Relaxed structures: Ti2RuCu

In Ti2RuCu, every Ru atom was replaced by Al or Rh. Each began in the structure of Ti2RuCu, and the atoms and the lattice relaxed within its symmetry.

Ti2AlCu (P4mm), held on the lattice of Ti2RuCu, relaxed in PBEsol:
{"group": "P4mm", "cell": {"a": 3.137, "c": 5.716}, "sites": [["Al", "1b", 0.5, 0.5, 0.1102], ["Cu", "1a", 0, 0, 0.8846], ["Ti", "1a", 0, 0, 0.3753], ["Ti", "1b", 0.5, 0.5, 0.6298]]}
